Crystal record: Sr5Se2S2Te (Cm)

This crystal was built from Sr5Se4Te (I4/m) by replacing 50% of the Se by S in an ordered pattern.

Our DFT code relaxed the cell in r2SCAN, with our DFT code's soft PAW datasets, plane waves to 500 eV, Gaussian smearing of 0.02 eV. That geometry also served for the hybrid HSE06 (VASP). A copy was also relaxed with PBEsol (our DFT code).

Computing times, on virtual CPUs of a shared AMD EPYC server
Method | k-points | One run
r2SCAN (our DFT code) | 5×5×5 | 3.1 min on 1 CPU
PBEsol (our DFT code) | 5×5×5 | 2 min on 1 CPU
r2SCAN+D4 (our DFT code) | 5×5×5 | 2.1 min on 2 CPUs
HSE06 (VASP) | 3×3×3 | not given
DD-r2SCANH (our DFT code) | 3×3×3 | 98 s on 2 CPUs
One run is the wall time to compute the 10-atom cell from scratch, at fixed geometry with those k-points, plus any analysis of its bands, orbitals and charges, which differs between methods. One run of DD-r2SCANH (our DFT code) leaves out the run for its permittivity.

Spin-orbit coupling is left out of the properties listed below, though the crystal holds Te. The formation energy's elemental references include the S8 molecule.

data_Sr5Se2S2Te
_symmetry_space_group_name_H-M 'Cm'
_symmetry_Int_Tables_number 8
_cell_length_a 14.002
_cell_length_b 6.301
_cell_length_c 9.907
_cell_angle_alpha 90
_cell_angle_beta 134.95
_cell_angle_gamma 90
loop_
_atom_site_label
_atom_site_fract_x
_atom_site_fract_y
_atom_site_fract_z
Se1 0.1043 0 0.4045
S1 0.8985 0 0.5967
Se2 0.3009 0 0.1982
S2 0.698 0 0.8008
Sr1 0.992 0 0.9896
Sr2 0.1849 0 0.792
Sr3 0.8086 0 0.2028
Sr4 0.6136 0 0.4255
Sr5 0.4008 0 0.5895
Te1 0.4983 0 0.0004

Band gap (eV): r2SCAN gives 2.57, HSE06 gives 3.00, PBEsol gives 1.95
Formation energy (eV/atom): r2SCAN gives −2.321, PBEsol gives −2.032
Volume per atom (Å³): r2SCAN gives 30.93, PBEsol gives 29.75
Mean static permittivity: r2SCAN gives 11.6, PBEsol gives 12.7

In r2SCAN the gap is indirect; the valence edge is mainly Se p, Te p and S p; the conduction edge is mainly Sr d.

At 0 K, r2SCAN finds no imaginary vibration at the zone centre. Its r2SCAN energy of mixing from Sr5Se4Te and Sr5S4Te in the I4/m structure is +4 meV/atom.